Relaxed structures: TiNbSi4

The amount of Zn in TiNbSi4 was varied, by putting it in place of one Si atom (14-fold site) in cells of 36, 24 and 6 atoms. In each cell the atoms and the lattice relaxed.

Zn substituting for Si (14-fold site) in TiNbSi4 (F222), 4.17% Zn, relaxed in PBEsol:
36
Lattice="0 -8.2473 0 -7.1983 0 4.2855 -7.2065 0 -4.2992" pbc="T T T"
Nb -8.405 -6.188 -2.154
Si -10.801 -4.847 -2.151
Si -6.009 -4.847 -2.157
Si -8.405 -3.395 -2.154
Nb -6.028 -2.071 -2.21
Si -8.405 -0.727 -2.154
Si -6 -7.558 -2.135
Nb -3.604 -6.18 -2.141
Si -3.619 -3.389 -2.135
Nb -10.782 -2.071 -2.099
Si -3.621 -0.723 -2.14
Ti -7.238 -8.225 -0.002
Ti -2.365 -8.225 -0.007
Si -4.802 -6.977 -0.005
Si -14.395 -6.949 -0.012
Si -9.613 -6.949 -0.011
Si -12.004 -5.428 -0.011
Si -7.206 -5.409 -0.01
Si -2.398 -5.409 0.001
Ti -4.802 -4.179 -0.005
Ti -9.601 -4.114 -0.005
Si -12.004 -2.818 -0.011
Si -7.149 -2.789 -0.01
Si -2.454 -2.789 0.001
Si -9.602 -1.287 0.014
Zn -4.802 -1.349 -0.005
Ti -12.004 -0.002 -0.011
Si -3.604 -7.558 2.126
Si -8.401 -7.524 2.138
Nb -5.999 -6.18 2.131
Si -8.401 -4.837 2.138
Si -5.985 -3.389 2.126
Nb -8.401 -2.069 2.138
Si -5.982 -0.723 2.131
Ti -7.201 -4.114 4.281
Si -7.199 -1.287 4.262

Zn substituting for Si (14-fold site) in TiNbSi4 (F222), 6.25% Zn, relaxed in PBEsol:
24
Lattice="-4.8068 4.122 4.2901 4.8068 4.122 -4.2901 -4.8164 4.122 -4.3009" pbc="T T T"
Si -1.207 7.517 -6.448
Ti -2.411 4.129 -4.298
Si 0.045 5.469 -4.303
Si -2.411 6.937 -4.298
Ti -4.78 8.271 -4.309
Ti -0.041 8.271 -4.287
Si -2.411 9.551 -4.298
Si 1.215 4.855 -2.166
Si -6.016 8.935 -2.17
Nb -3.635 10.296 -2.21
Si -1.223 3.406 -2.144
Si -3.612 4.813 -2.136
Nb -5.993 6.174 -2.096
Nb -1.209 6.181 -2.148
Si -3.614 7.517 -2.149
Si -1.22 8.977 -2.129
Si -0.05 1.347 0.008
Zn -2.406 2.776 -0.003
Si -2.406 5.389 -0.003
Si -4.815 6.96 0.018
Si 0.003 6.96 -0.023
Ti -2.406 8.192 -0.003
Si -3.589 3.406 2.139
Nb -3.602 6.181 2.143

Zn substituting for Si (14-fold site) in TiNbSi4 (F222), 25% Zn, relaxed in PBEsol:
6
Lattice="2.4281 -4.1207 0.0017 -2.4281 -4.1207 -0.0017 2.4252 0 -4.3529" pbc="T T T"
Nb 1.213 -6.223 -2.176
Si 1.213 -3.452 -2.176
Si 1.213 -0.76 -2.176
Si 0 -6.838 0
Ti 0 -4.101 0
Zn 0 -1.291 0
